Relaxed structures: ZnLi

In ZnLi, every Li atom was replaced by Ti or In. Each began in the structure of ZnLi, and the atoms and the lattice relaxed within its symmetry.

ZnLi (Pm-3m), relaxed in PBEsol (VASP):
{"group": "Pm-3m", "cell": {"a": 3.031}, "sites": [["Li", "1a", 0, 0, 0], ["Zn", "1b", 0.5, 0.5, 0.5]]}

ZnLi (Pm-3m), relaxed in WC (GPAW):
{"group": "Pm-3m", "cell": {"a": 3.053}, "sites": [["Li", "1a", 0, 0, 0], ["Zn", "1b", 0.5, 0.5, 0.5]]}

ZnLi (Pm-3m), relaxed in r2SCAN (GPAW):
{"group": "Pm-3m", "cell": {"a": 3.055}, "sites": [["Li", "1a", 0, 0, 0], ["Zn", "1b", 0.5, 0.5, 0.5]]}

ZnIn (Pm-3m), unstable to distortion according to a learned potential, relaxed in PBEsol (VASP):
{"group": "Pm-3m", "cell": {"a": 3.435}, "sites": [["In", "1a", 0, 0, 0], ["Zn", "1b", 0.5, 0.5, 0.5]]}

ZnIn (Pm-3m), unstable to distortion according to a learned potential, relaxed in WC (GPAW):
{"group": "Pm-3m", "cell": {"a": 3.435}, "sites": [["In", "1a", 0, 0, 0], ["Zn", "1b", 0.5, 0.5, 0.5]]}

ZnIn (Pm-3m), unstable to distortion according to a learned potential, relaxed in r2SCAN (GPAW):
{"group": "Pm-3m", "cell": {"a": 3.453}, "sites": [["In", "1a", 0, 0, 0], ["Zn", "1b", 0.5, 0.5, 0.5]]}

ZnTi (Pm-3m), held on the lattice of ZnLi, relaxed in PBEsol (VASP):
{"group": "Pm-3m", "cell": {"a": 3.031}, "sites": [["Ti", "1a", 0, 0, 0], ["Zn", "1b", 0.5, 0.5, 0.5]]}

ZnTi (Pm-3m), held on the lattice of ZnLi, relaxed in r2SCAN (GPAW):
{"group": "Pm-3m", "cell": {"a": 3.055}, "sites": [["Ti", "1a", 0, 0, 0], ["Zn", "1b", 0.5, 0.5, 0.5]]}
